Relaxed structures: Fe

Films of Fe with (110) faces were cut to different thicknesses. Each has the bulk's composition, and bare surfaces. The in-plane lattice was held at the bulk's, and all atoms relaxed.

The (110) surface of Fe (Im-3m), 9.8 Å film, spin-polarized, relaxed in PBEsol (GPAW):
5
Lattice="2.4245 0 0 -0.8082 2.2859 0 0 0 20.8759" pbc="T T F"
Fe 0.808 1.143 6.486
Fe 0 0 8.459
Fe 0.808 1.143 10.438
Fe 0 0 12.417
Fe 0.808 1.143 14.39
